Relaxed structures: C26H8Br2F14N2O4

In C26H8Br2F14N2O4, every Br atom was replaced by Cl or I. Each began in the structure of C26H8Br2F14N2O4, and the atoms and the lattice relaxed within its symmetry.

C26H8Br2F14N2O4 (P-1), relaxed in r2SCAN+D3(BJ) (our DFT code) (doubtful: two programs disagree under rVV10):
{"group": "P-1", "cell": {"a": 5.267, "b": 11.051, "c": 11.376, "alpha": 83.04, "beta": 80.49, "gamma": 77.6}, "sites": [["Br", "2i", 0.4566, 0.1259, 0.6665], ["C", "2i", 0.0064, 0.1819, 0.0457], ["C", "2i", 0.0234, 0.6661, 0.5936], ["C", "2i", 0.0672, 0.5299, 0.6246], ["C", "2i", 0.0897, 0.641, 0.1255], ["C", "2i", 0.0908, 0.8679, 0.5084], ["C", "2i", 0.155, 0.0764, 0.4225], ["C", "2i", 0.1641, 0.7598, 0.0544], ["C", "2i", 0.179, 0.7363, 0.5212], ["C", "2i", 0.1993, 0.6106, 0.2439], ["C", "2i", 0.223, 0.2801, 0.3454], ["C", "2i", 0.2342, 0.9466, 0.4318], ["C", "2i", 0.3115, 0.1552, 0.3501], ["C", "2i", 0.3456, 0.381, 0.2781], ["F", "2i", 0.0663, 0.2696, 0.1003], ["F", "2i", 0.1257, 0.8886, 0.8733], ["F", "2i", 0.1377, 0.8475, 0.1317], ["F", "2i", 0.1763, 0.5457, 0.0565], ["F", "2i", 0.1781, 0.3408, 0.8532], ["F", "2i", 0.228, 0.1096, 0.9993], ["F", "2i", 0.4163, 0.7324, 0.0053], ["H", "2i", 0.0997, 0.6809, 0.3043], ["H", "2i", 0.3673, 0.6936, 0.4748], ["H", "2i", 0.4097, 0.6089, 0.2284], ["H", "2i", 0.4975, 0.1157, 0.3001], ["N", "2i", 0.157, 0.4906, 0.297], ["O", "2i", 0.2498, 0.4489, 0.5907], ["O", "2i", 0.4395, 0.623, 0.7797]]}

C26H8Br2F14N2O4 (P-1), relaxed in rVV10 (our DFT code) (doubtful: two programs disagree under rVV10):
{"group": "P-1", "cell": {"a": 5.247, "b": 11.156, "c": 11.258, "alpha": 82.67, "beta": 80.25, "gamma": 77.26}, "sites": [["Br", "2i", 0.449, 0.1251, 0.672], ["C", "2i", 0.009, 0.1752, 0.0499], ["C", "2i", 0.023, 0.666, 0.5925], ["C", "2i", 0.0686, 0.5301, 0.6241], ["C", "2i", 0.0912, 0.6439, 0.1226], ["C", "2i", 0.0913, 0.8681, 0.5071], ["C", "2i", 0.1576, 0.0766, 0.4222], ["C", "2i", 0.1652, 0.7634, 0.0508], ["C", "2i", 0.1804, 0.7365, 0.5193], ["C", "2i", 0.2032, 0.6108, 0.2427], ["C", "2i", 0.2274, 0.2805, 0.3458], ["C", "2i", 0.2367, 0.947, 0.4301], ["C", "2i", 0.3167, 0.1557, 0.3499], ["C", "2i", 0.3519, 0.381, 0.278], ["F", "2i", 0.0724, 0.2615, 0.1068], ["F", "2i", 0.1256, 0.8963, 0.8668], ["F", "2i", 0.1408, 0.8496, 0.1318], ["F", "2i", 0.1772, 0.549, 0.0505], ["F", "2i", 0.183, 0.3368, 0.8546], ["F", "2i", 0.2343, 0.102, 0.0011], ["F", "2i", 0.422, 0.7361, 0.9992], ["H", "2i", 0.1048, 0.6806, 0.3048], ["H", "2i", 0.3718, 0.694, 0.4723], ["H", "2i", 0.4166, 0.6079, 0.2262], ["H", "2i", 0.4948, 0.8836, 0.7012], ["N", "2i", 0.1596, 0.4908, 0.2964], ["O", "2i", 0.2554, 0.4489, 0.59], ["O", "2i", 0.4287, 0.6229, 0.7802]]}

C26H8Br2F14N2O4 (P-1), relaxed in HSE06+D3(BJ) (our DFT code):
{"group": "P-1", "cell": {"a": 5.273, "b": 11.259, "c": 11.704, "alpha": 95.48, "beta": 99.67, "gamma": 102.54}, "sites": [["Br", "2i", 0.4141, 0.8765, 0.6627], ["C", "2i", 0.0422, 0.1302, 0.5074], ["C", "2i", 0.0847, 0.2444, 0.059], ["C", "2i", 0.0868, 0.2607, 0.5187], ["C", "2i", 0.1792, 0.9472, 0.5673], ["C", "2i", 0.1894, 0.1779, 0.9606], ["C", "2i", 0.1996, 0.3979, 0.2459], ["C", "2i", 0.2293, 0.0753, 0.5757], ["C", "2i", 0.2826, 0.6247, 0.28], ["C", "2i", 0.2846, 0.3579, 0.133], ["C", "2i", 0.3091, 0.3297, 0.5904], ["C", "2i", 0.4017, 0.4648, 0.6213], ["C", "2i", 0.4616, 0.1528, 0.6479], ["C", "2i", 0.4976, 0.2758, 0.6525], ["F", "2i", 0.0129, 0.162, 0.1308], ["F", "2i", 0.0146, 0.8943, 0.1151], ["F", "2i", 0.1289, 0.7202, 0.9894], ["F", "2i", 0.3126, 0.4494, 0.0678], ["F", "2i", 0.3249, 0.2574, 0.9042], ["F", "2i", 0.3435, 0.1084, 0.0052], ["F", "2i", 0.4778, 0.671, 0.8415], ["H", "2i", 0.0059, 0.5957, 0.7735], ["H", "2i", 0.0569, 0.6968, 0.5281], ["H", "2i", 0.2201, 0.3307, 0.3055], ["H", "2i", 0.3943, 0.8866, 0.3018], ["N", "2i", 0.3597, 0.5159, 0.2996], ["O", "2i", 0.0761, 0.6298, 0.2216], ["O", "2i", 0.3025, 0.545, 0.5873]]}

C26H8Br2F14N2O4 (P-1), relaxed in LDA (CP2K):
{"group": "P-1", "cell": {"a": 5.178, "b": 10.648, "c": 10.989, "alpha": 87.08, "beta": 80.44, "gamma": 79.78}, "sites": [["Br", "2i", 0.4388, 0.1286, 0.6684], ["C", "2i", 0.0045, 0.8179, 0.9547], ["C", "2i", 0.033, 0.6622, 0.5977], ["C", "2i", 0.0768, 0.5247, 0.6276], ["C", "2i", 0.0968, 0.6432, 0.1229], ["C", "2i", 0.0974, 0.8664, 0.5102], ["C", "2i", 0.155, 0.0771, 0.4202], ["C", "2i", 0.1707, 0.7657, 0.057], ["C", "2i", 0.1912, 0.7337, 0.5241], ["C", "2i", 0.2006, 0.6178, 0.2439], ["C", "2i", 0.2202, 0.2837, 0.3411], ["C", "2i", 0.2406, 0.9457, 0.4312], ["C", "2i", 0.3131, 0.1568, 0.3466], ["C", "2i", 0.3455, 0.3857, 0.2746], ["F", "2i", 0.0646, 0.2767, 0.1003], ["F", "2i", 0.1325, 0.8582, 0.1422], ["F", "2i", 0.1459, 0.8842, 0.87], ["F", "2i", 0.1749, 0.3428, 0.8566], ["F", "2i", 0.1916, 0.5445, 0.047], ["F", "2i", 0.2152, 0.1037, 0.9965], ["F", "2i", 0.4286, 0.7424, 0.0079], ["H", "2i", 0.1, 0.6928, 0.3093], ["H", "2i", 0.3872, 0.6902, 0.4762], ["H", "2i", 0.4171, 0.6171, 0.2285], ["H", "2i", 0.4932, 0.8843, 0.7041], ["N", "2i", 0.1533, 0.4964, 0.2941], ["O", "2i", 0.2636, 0.4414, 0.592], ["O", "2i", 0.4333, 0.617, 0.7835]]}

C26H8Cl2F14N2O4 (P-1), relaxed in rVV10 (our DFT code) (doubtful: two programs disagree under rVV10):
{"group": "P-1", "cell": {"a": 5.284, "b": 10.892, "c": 11.19, "alpha": 86.6, "beta": 80.27, "gamma": 78.01}, "sites": [["C", "2i", 0.0091, 0.181, 0.0396], ["C", "2i", 0.0286, 0.6661, 0.5969], ["C", "2i", 0.0738, 0.5292, 0.6265], ["C", "2i", 0.0927, 0.6399, 0.126], ["C", "2i", 0.0942, 0.8669, 0.5101], ["C", "2i", 0.1567, 0.0739, 0.421], ["C", "2i", 0.1592, 0.7627, 0.0615], ["C", "2i", 0.1863, 0.7343, 0.5238], ["C", "2i", 0.199, 0.6106, 0.2459], ["C", "2i", 0.223, 0.2773, 0.342], ["C", "2i", 0.24, 0.9427, 0.4319], ["C", "2i", 0.3149, 0.1505, 0.3473], ["C", "2i", 0.3474, 0.3774, 0.2758], ["Cl", "2i", 0.4668, 0.129, 0.6561], ["F", "2i", 0.0712, 0.273, 0.0979], ["F", "2i", 0.1209, 0.8529, 0.1479], ["F", "2i", 0.127, 0.8876, 0.8781], ["F", "2i", 0.1784, 0.3457, 0.8526], ["F", "2i", 0.1904, 0.5428, 0.0483], ["F", "2i", 0.2337, 0.1041, 0.9902], ["F", "2i", 0.4169, 0.7391, 0.0118], ["H", "2i", 0.0979, 0.6833, 0.3107], ["H", "2i", 0.3781, 0.6892, 0.4772], ["H", "2i", 0.4106, 0.6083, 0.2304], ["H", "2i", 0.4953, 0.892, 0.7028], ["N", "2i", 0.1548, 0.4895, 0.2952], ["O", "2i", 0.2604, 0.4454, 0.591], ["O", "2i", 0.4331, 0.628, 0.7815]]}

C26H8Cl2F14N2O4 (P-1), relaxed in HSE06+D3(BJ) (our DFT code):
{"group": "P-1", "cell": {"a": 5.262, "b": 11.105, "c": 11.726, "alpha": 94.47, "beta": 99.61, "gamma": 101.19}, "sites": [["C", "2i", 0.0428, 0.1311, 0.5079], ["C", "2i", 0.087, 0.2625, 0.5189], ["C", "2i", 0.0972, 0.2483, 0.0668], ["C", "2i", 0.1782, 0.9427, 0.5659], ["C", "2i", 0.2046, 0.4042, 0.2487], ["C", "2i", 0.205, 0.1792, 0.9709], ["C", "2i", 0.228, 0.0717, 0.575], ["C", "2i", 0.2882, 0.633, 0.2803], ["C", "2i", 0.2932, 0.3617, 0.1379], ["C", "2i", 0.3078, 0.3279, 0.5904], ["C", "2i", 0.4003, 0.4632, 0.6204], ["C", "2i", 0.4582, 0.1455, 0.6476], ["C", "2i", 0.494, 0.2698, 0.6526], ["Cl", "2i", 0.3939, 0.8721, 0.6494], ["F", "2i", 0.0044, 0.106, 0.8981], ["F", "2i", 0.0256, 0.1665, 0.1406], ["F", "2i", 0.1159, 0.7145, 0.9832], ["F", "2i", 0.3204, 0.4531, 0.0701], ["F", "2i", 0.336, 0.2578, 0.9114], ["F", "2i", 0.3633, 0.1098, 0.018], ["F", "2i", 0.4693, 0.6691, 0.8348], ["H", "2i", 0.0006, 0.4139, 0.2278], ["H", "2i", 0.0549, 0.6916, 0.5276], ["H", "2i", 0.2214, 0.336, 0.3097], ["H", "2i", 0.3999, 0.8977, 0.3024], ["N", "2i", 0.3639, 0.5214, 0.3005], ["O", "2i", 0.0836, 0.6416, 0.222], ["O", "2i", 0.3028, 0.5462, 0.5858]]}

C26H8Cl2F14N2O4 (P-1), relaxed in LDA (CP2K):
{"group": "P-1", "cell": {"a": 5.181, "b": 10.557, "c": 10.926, "alpha": 88.6, "beta": 80.58, "gamma": 78.96}, "sites": [["C", "2i", 0.004, 0.1828, 0.0394], ["C", "2i", 0.031, 0.663, 0.5994], ["C", "2i", 0.0754, 0.5249, 0.6288], ["C", "2i", 0.0965, 0.8655, 0.5113], ["C", "2i", 0.0973, 0.6411, 0.1248], ["C", "2i", 0.1577, 0.0741, 0.4202], ["C", "2i", 0.1649, 0.7651, 0.0622], ["C", "2i", 0.1911, 0.7317, 0.5258], ["C", "2i", 0.2029, 0.6153, 0.2455], ["C", "2i", 0.224, 0.2794, 0.3399], ["C", "2i", 0.2441, 0.9412, 0.432], ["C", "2i", 0.3178, 0.1507, 0.3461], ["C", "2i", 0.3496, 0.3804, 0.2742], ["Cl", "2i", 0.4609, 0.1321, 0.655], ["F", "2i", 0.071, 0.2789, 0.0963], ["F", "2i", 0.1228, 0.8584, 0.1506], ["F", "2i", 0.1341, 0.8834, 0.8765], ["F", "2i", 0.1746, 0.3452, 0.8541], ["F", "2i", 0.1968, 0.5415, 0.0454], ["F", "2i", 0.2262, 0.103, 0.9884], ["F", "2i", 0.4237, 0.7422, 0.0127], ["H", "2i", 0.1021, 0.6922, 0.3127], ["H", "2i", 0.3882, 0.6848, 0.4786], ["H", "2i", 0.4199, 0.6128, 0.2298], ["H", "2i", 0.487, 0.8936, 0.704], ["N", "2i", 0.1562, 0.4937, 0.294], ["O", "2i", 0.2643, 0.439, 0.5933], ["O", "2i", 0.428, 0.6247, 0.7834]]}

C26H8I2F14N2O4 (P-1), relaxed in rVV10 (our DFT code) (doubtful: two programs disagree under rVV10):
{"group": "P-1", "cell": {"a": 5.265, "b": 11.387, "c": 11.414, "alpha": 97.18, "beta": 99.13, "gamma": 102.45}, "sites": [["C", "2i", 0.0455, 0.13, 0.5038], ["C", "2i", 0.0849, 0.2398, 0.04], ["C", "2i", 0.0919, 0.2603, 0.5153], ["C", "2i", 0.1801, 0.9499, 0.5714], ["C", "2i", 0.1881, 0.3928, 0.2391], ["C", "2i", 0.2032, 0.1783, 0.9375], ["C", "2i", 0.2355, 0.0774, 0.5751], ["C", "2i", 0.2642, 0.6203, 0.2825], ["C", "2i", 0.2704, 0.3583, 0.1186], ["C", "2i", 0.3188, 0.3317, 0.5876], ["C", "2i", 0.4076, 0.4667, 0.6218], ["C", "2i", 0.4747, 0.157, 0.6446], ["C", "2i", 0.4868, 0.7202, 0.3518], ["F", "2i", 0.0038, 0.1047, 0.8521], ["F", "2i", 0.0248, 0.1548, 0.114], ["F", "2i", 0.1437, 0.7336, 0.0097], ["F", "2i", 0.2779, 0.4511, 0.0531], ["F", "2i", 0.3452, 0.2631, 0.8854], ["F", "2i", 0.3614, 0.1085, 0.9822], ["F", "2i", 0.4751, 0.6609, 0.8598], ["H", "2i", 0.0212, 0.6041, 0.7771], ["H", "2i", 0.0554, 0.6985, 0.5309], ["H", "2i", 0.2177, 0.3247, 0.2966], ["H", "2i", 0.3775, 0.8803, 0.3044], ["I", "2i", 0.4335, 0.877, 0.6917], ["N", "2i", 0.346, 0.5117, 0.2986], ["O", "2i", 0.0519, 0.6241, 0.2239], ["O", "2i", 0.3016, 0.5463, 0.5905]]}

C26H8I2F14N2O4 (P-1), relaxed in HSE06+D3(BJ) (our DFT code):
{"group": "P-1", "cell": {"a": 5.311, "b": 11.464, "c": 11.799, "alpha": 98.26, "beta": 98.97, "gamma": 102.49}, "sites": [["C", "2i", 0.045, 0.1283, 0.5065], ["C", "2i", 0.0891, 0.2447, 0.0511], ["C", "2i", 0.093, 0.2573, 0.5184], ["C", "2i", 0.1764, 0.9505, 0.568], ["C", "2i", 0.1948, 0.1798, 0.9502], ["C", "2i", 0.1991, 0.3986, 0.2422], ["C", "2i", 0.229, 0.0767, 0.5748], ["C", "2i", 0.2806, 0.6228, 0.2812], ["C", "2i", 0.2844, 0.3589, 0.1281], ["C", "2i", 0.3144, 0.328, 0.5897], ["C", "2i", 0.4067, 0.4622, 0.6221], ["C", "2i", 0.4618, 0.156, 0.6456], ["C", "2i", 0.4994, 0.7229, 0.3495], ["F", "2i", 0.0064, 0.8935, 0.1269], ["F", "2i", 0.0219, 0.1632, 0.1194], ["F", "2i", 0.1255, 0.7232, 0.9945], ["F", "2i", 0.3096, 0.4485, 0.0665], ["F", "2i", 0.3268, 0.2591, 0.8968], ["F", "2i", 0.3502, 0.113, 0.991], ["F", "2i", 0.478, 0.6672, 0.8486], ["H", "2i", 0.0055, 0.5968, 0.7761], ["H", "2i", 0.0488, 0.7023, 0.5277], ["H", "2i", 0.2208, 0.3332, 0.299], ["H", "2i", 0.3952, 0.8806, 0.3046], ["I", "2i", 0.4255, 0.8783, 0.6783], ["N", "2i", 0.3562, 0.5163, 0.299], ["O", "2i", 0.0766, 0.6262, 0.223], ["O", "2i", 0.308, 0.5399, 0.5901]]}

C26H8I2F14N2O4 (P-1), relaxed in LDA (CP2K):
{"group": "P-1", "cell": {"a": 5.144, "b": 11.141, "c": 11.204, "alpha": 96.15, "beta": 103.0, "gamma": 98.9}, "sites": [["C", "2i", 0.0431, 0.5047, 0.1311], ["C", "2i", 0.0805, 0.0413, 0.2393], ["C", "2i", 0.0871, 0.5159, 0.262], ["C", "2i", 0.1837, 0.2396, 0.3902], ["C", "2i", 0.1841, 0.571, 0.9497], ["C", "2i", 0.2024, 0.9386, 0.1802], ["C", "2i", 0.237, 0.5758, 0.0782], ["C", "2i", 0.2608, 0.2812, 0.6176], ["C", "2i", 0.2692, 0.1189, 0.3574], ["C", "2i", 0.3173, 0.5885, 0.3341], ["C", "2i", 0.4072, 0.6221, 0.4695], ["C", "2i", 0.478, 0.646, 0.1582], ["C", "2i", 0.4847, 0.3505, 0.7179], ["F", "2i", 0.0015, 0.852, 0.1084], ["F", "2i", 0.0203, 0.1168, 0.1532], ["F", "2i", 0.1495, 0.0088, 0.7339], ["F", "2i", 0.2785, 0.0521, 0.4509], ["F", "2i", 0.3507, 0.8875, 0.2669], ["F", "2i", 0.358, 0.9843, 0.1088], ["F", "2i", 0.4751, 0.8591, 0.6625], ["H", "2i", 0.0314, 0.7774, 0.6061], ["H", "2i", 0.066, 0.5312, 0.6965], ["H", "2i", 0.2105, 0.2995, 0.3201], ["H", "2i", 0.3701, 0.3022, 0.8801], ["I", "2i", 0.4448, 0.6908, 0.876], ["N", "2i", 0.3438, 0.2983, 0.5089], ["O", "2i", 0.0447, 0.2215, 0.6206], ["O", "2i", 0.3005, 0.5899, 0.5502]]}
